Relaxed structures: ZnSiP2

The amount of Ru in ZnSiP2 was varied, by putting it in place of one Si atom in cells of 64, 40 and 16 atoms. In each cell the atoms and the lattice relaxed.

Ru substituting for Si in ZnSiP2 (I-42d), 6.25% Ru, relaxed in HSE06 (our DFT code):
{"group": "I-4", "cell": {"a": 10.801, "c": 20.958}, "sites": [["P", "8g", 0.1135, 0.1249, 0.0628], ["P", "8g", 0.1149, 0.1251, 0.5626], ["P", "8g", 0.115, 0.6254, 0.0626], ["P", "8g", 0.1154, 0.6248, 0.5621], ["P", "8g", 0.1248, 0.8646, 0.6876], ["P", "8g", 0.1251, 0.8649, 0.1878], ["P", "8g", 0.1251, 0.3655, 0.6872], ["P", "8g", 0.1256, 0.3661, 0.1878], ["Ru", "2a", 0, 0, 0], ["Si", "2b", 0, 0, 0.5], ["Si", "4f", 0, 0.5, 0.0004], ["Si", "8g", 0.0003, 0.2509, 0.1259], ["Si", "8g", 0.0005, 0.7495, 0.6247], ["Si", "8g", 0.2498, 0.2501, 0.7498], ["Zn", "2c", 0, 0.5, 0.25], ["Zn", "2d", 0, 0.5, 0.75], ["Zn", "4e", 0, 0, 0.25], ["Zn", "8g", 0.0005, 0.2497, 0.3751], ["Zn", "8g", 0.0009, 0.2498, 0.8751], ["Zn", "8g", 0.2494, 0.7499, 0.9996]]}

Ru substituting for Si in ZnSiP2 (I-42d), 6.25% Ru, relaxed in PBEsol (our DFT code):
{"group": "I-4", "cell": {"a": 10.7, "c": 20.907}, "sites": [["P", "8g", 0.116, 0.1239, 0.0624], ["P", "8g", 0.1176, 0.6257, 0.0626], ["P", "8g", 0.1176, 0.125, 0.5627], ["P", "8g", 0.1184, 0.6248, 0.5619], ["P", "8g", 0.1248, 0.8672, 0.6876], ["P", "8g", 0.125, 0.3681, 0.6872], ["P", "8g", 0.1251, 0.8677, 0.1877], ["P", "8g", 0.1257, 0.369, 0.1879], ["Ru", "2a", 0, 0, 0], ["Si", "2b", 0, 0, 0.5], ["Si", "4f", 0, 0.5, 0.0005], ["Si", "8g", 0.0008, 0.2506, 0.1258], ["Si", "8g", 0.0008, 0.7494, 0.6246], ["Si", "8g", 0.2497, 0.2499, 0.7498], ["Zn", "2c", 0, 0.5, 0.25], ["Zn", "2d", 0, 0.5, 0.75], ["Zn", "4e", 0, 0, 0.25], ["Zn", "8g", 0.0006, 0.2499, 0.8751], ["Zn", "8g", 0.0008, 0.2498, 0.3751], ["Zn", "8g", 0.2491, 0.75, 0.9993]]}

Ru substituting for Si in ZnSiP2 (I-42d), 6.25% Ru, relaxed in r2SCAN (our DFT code):
{"group": "I-4", "cell": {"a": 10.75, "c": 20.959}, "sites": [["P", "8g", 0.1154, 0.1247, 0.0628], ["P", "8g", 0.1165, 0.125, 0.5626], ["P", "8g", 0.1166, 0.6255, 0.0626], ["P", "8g", 0.1171, 0.6248, 0.562], ["P", "8g", 0.1248, 0.8662, 0.6876], ["P", "8g", 0.125, 0.3669, 0.6872], ["P", "8g", 0.125, 0.8664, 0.1877], ["P", "8g", 0.1257, 0.3678, 0.1879], ["Ru", "2a", 0, 0, 0], ["Si", "2b", 0, 0, 0.5], ["Si", "4f", 0, 0.5, 0.0004], ["Si", "8g", 0.0006, 0.2509, 0.1258], ["Si", "8g", 0.0006, 0.7495, 0.6247], ["Si", "8g", 0.2498, 0.2499, 0.7499], ["Zn", "2c", 0, 0.5, 0.25], ["Zn", "2d", 0, 0.5, 0.75], ["Zn", "4e", 0, 0, 0.25], ["Zn", "8g", 0.0006, 0.2498, 0.875], ["Zn", "8g", 0.0006, 0.2498, 0.3751], ["Zn", "8g", 0.2493, 0.75, 0.9995]]}

Ru substituting for Si in ZnSiP2 (I-42d), 6.25% Ru, relaxed in N12 (VASP):
{"group": "I-4", "cell": {"a": 10.664, "c": 20.72}, "sites": [["P", "8g", 0.1147, 0.1255, 0.0632], ["P", "8g", 0.1151, 0.125, 0.5626], ["P", "8g", 0.1153, 0.6255, 0.0626], ["P", "8g", 0.1158, 0.6248, 0.5621], ["P", "8g", 0.1248, 0.8649, 0.6876], ["P", "8g", 0.1249, 0.3656, 0.6873], ["P", "8g", 0.125, 0.8651, 0.1877], ["P", "8g", 0.1259, 0.3667, 0.188], ["Ru", "2a", 0, 0, 0], ["Si", "2b", 0, 0, 0.5], ["Si", "4f", 0, 0.5, 0.0004], ["Si", "8g", 0.0006, 0.2512, 0.126], ["Si", "8g", 0.0006, 0.7495, 0.6247], ["Si", "8g", 0.2497, 0.25, 0.7499], ["Zn", "2c", 0, 0.5, 0.25], ["Zn", "2d", 0, 0.5, 0.75], ["Zn", "4e", 0, 0, 0.25], ["Zn", "8g", 0.0006, 0.25, 0.8749], ["Zn", "8g", 0.0007, 0.2497, 0.3751], ["Zn", "8g", 0.2496, 0.7499, 0.9995]]}

Ru substituting for Si in ZnSiP2 (I-42d), 10% Ru, relaxed in HSE06 (our DFT code):
{"group": "I-4", "cell": {"a": 12.07, "c": 10.492}, "sites": [["P", "8g", 0.0418, 0.6462, 0.8746], ["P", "8g", 0.0458, 0.1584, 0.1243], ["P", "8g", 0.0545, 0.1406, 0.6261], ["P", "8g", 0.0577, 0.6541, 0.3749], ["P", "8g", 0.2435, 0.247, 0.8764], ["Ru", "2b", 0, 0, 0.5], ["Si", "2d", 0, 0.5, 0.75], ["Si", "8g", 0.1005, 0.3003, 0.0001], ["Si", "8g", 0.1008, 0.799, 0.248], ["Zn", "2a", 0, 0, 0], ["Zn", "2c", 0, 0.5, 0.25], ["Zn", "8g", 0.0989, 0.2996, 0.5016], ["Zn", "8g", 0.1005, 0.8007, 0.7504]]}

Ru substituting for Si in ZnSiP2 (I-42d), 10% Ru, relaxed in PBEsol (our DFT code):
{"group": "I-4", "cell": {"a": 11.955, "c": 10.465}, "sites": [["P", "8g", 0.0439, 0.6474, 0.8747], ["P", "8g", 0.0469, 0.1561, 0.1246], ["P", "8g", 0.0529, 0.1421, 0.6254], ["P", "8g", 0.0555, 0.6531, 0.3749], ["P", "8g", 0.246, 0.2482, 0.8767], ["Ru", "2b", 0, 0, 0.5], ["Si", "2d", 0, 0.5, 0.75], ["Si", "8g", 0.1006, 0.3001, 0.0003], ["Si", "8g", 0.1012, 0.7992, 0.2481], ["Zn", "2a", 0, 0, 0], ["Zn", "2c", 0, 0.5, 0.25], ["Zn", "8g", 0.0986, 0.2995, 0.5021], ["Zn", "8g", 0.1002, 0.8006, 0.7503]]}

Ru substituting for Si in ZnSiP2 (I-42d), 10% Ru, relaxed in r2SCAN (our DFT code):
{"group": "I-4", "cell": {"a": 12.013, "c": 10.492}, "sites": [["P", "8g", 0.0431, 0.6468, 0.8747], ["P", "8g", 0.0464, 0.1571, 0.1244], ["P", "8g", 0.0537, 0.142, 0.6262], ["P", "8g", 0.0564, 0.6535, 0.3749], ["P", "8g", 0.2449, 0.2478, 0.8765], ["Ru", "2b", 0, 0, 0.5], ["Si", "2d", 0, 0.5, 0.75], ["Si", "8g", 0.1006, 0.3002, 0.0002], ["Si", "8g", 0.101, 0.799, 0.248], ["Zn", "2a", 0, 0, 0], ["Zn", "2c", 0, 0.5, 0.25], ["Zn", "8g", 0.0988, 0.2995, 0.5018], ["Zn", "8g", 0.1003, 0.8006, 0.7505]]}

Ru substituting for Si in ZnSiP2 (I-42d), 10% Ru, relaxed in N12 (VASP):
{"group": "I-4", "cell": {"a": 11.918, "c": 10.375}, "sites": [["P", "8g", 0.0418, 0.6463, 0.8748], ["P", "8g", 0.0458, 0.1582, 0.1242], ["P", "8g", 0.0546, 0.1416, 0.6272], ["P", "8g", 0.0574, 0.6541, 0.3748], ["P", "8g", 0.2442, 0.2475, 0.8767], ["Ru", "2b", 0, 0, 0.5], ["Si", "2d", 0, 0.5, 0.75], ["Si", "8g", 0.1007, 0.3003, 0.0002], ["Si", "8g", 0.1012, 0.7987, 0.2475], ["Zn", "2a", 0, 0, 0], ["Zn", "2c", 0, 0.5, 0.25], ["Zn", "8g", 0.0987, 0.2996, 0.502], ["Zn", "8g", 0.1004, 0.8006, 0.7509]]}

Ru substituting for Si in ZnSiP2 (I-42d), 25% Ru, relaxed in HSE06 (our DFT code):
16
Lattice="-2.696 2.6968 -5.2576 2.696 -2.6968 -5.2576 -5.3996 -5.4014 0" pbc="T T T"
Zn -5.398 -2.703 -7.877
Si -2.698 -0.002 -7.882
P -4.05 -4.182 -6.566
P -1.355 -1.26 -6.58
Zn -2.711 -8.085 -5.258
Si 0.011 -5.381 -5.257
Zn -2.692 -2.714 -5.258
Si -0.015 -0.016 -5.257
P -6.635 -4.043 -3.951
P -4.161 -1.362 -3.951
P -1.242 -4.051 -3.934
P 1.238 -1.347 -3.934
Ru -5.398 -2.703 -2.631
Zn -2.698 -0.002 -2.642
P -4.049 -3.92 -1.308
P -1.345 -1.441 -1.323

Ru substituting for Si in ZnSiP2 (I-42d), 25% Ru, relaxed in PBEsol (our DFT code):
16
Lattice="-2.6715 2.6692 -5.2355 2.6715 -2.6692 -5.2355 -5.3507 -5.3461 0" pbc="T T T"
Ru -2.677 -5.344 -7.843
Zn -5.349 -2.675 -7.839
P -1.34 -1.275 -6.559
P -4.006 -4.108 -6.537
Zn -2.665 -2.68 -5.237
Zn 2.661 -2.662 -5.237
Si -5.326 0.004 -5.234
Si -0.02 -0.008 -5.234
P -6.598 -3.986 -3.925
P -1.259 -4.013 -3.921
P -4.099 -1.364 -3.925
P 1.256 -1.329 -3.921
Si -0.002 -2.671 -2.621
Zn -2.673 -0.002 -2.641
P -4.02 -3.911 -1.301
P -1.336 -1.399 -1.324

Ru substituting for Si in ZnSiP2 (I-42d), 25% Ru, relaxed in r2SCAN (our DFT code):
16
Lattice="-2.6842 2.6834 -5.2559 2.6842 -2.6834 -5.2559 -5.3747 -5.3731 0" pbc="T T T"
Ru -2.689 -5.372 -7.88
Zn -5.373 -2.688 -7.872
P -4.031 -4.137 -6.56
P -1.348 -1.27 -6.582
Zn -2.698 -8.047 -5.256
Zn -2.68 -2.697 -5.256
Si -5.352 0.009 -5.254
Si -0.019 -0.012 -5.254
P -6.624 -4.018 -3.947
P -1.252 -4.032 -3.936
P -4.122 -1.359 -3.947
P 1.249 -1.338 -3.936
Si -0.002 -2.685 -2.628
Zn -2.686 -0.002 -2.644
P -4.031 -3.922 -1.304
P -1.34 -1.417 -1.326

Ru substituting for Si in ZnSiP2 (I-42d), 25% Ru, relaxed in N12 (VASP):
16
Lattice="-2.6645 2.6631 -5.2043 2.6645 -2.6631 -5.2043 -5.3337 -5.331 0" pbc="T T T"
Ru -2.668 -5.33 -7.799
Zn -5.332 -2.667 -7.798
P -4.01 -4.113 -6.487
P -1.341 -1.246 -6.52
Zn -2.661 -2.673 -5.203
Zn 2.658 -2.656 -5.203
Si -5.306 0.012 -5.204
Si -0.025 -0.014 -5.204
P -6.567 -3.994 -3.911
P -1.228 -4.001 -3.902
P -4.098 -1.34 -3.911
P 1.226 -1.327 -3.902
Si -0.001 -2.664 -2.608
Zn -2.666 -0.001 -2.61
P -3.99 -3.884 -1.283
P -1.326 -1.42 -1.316
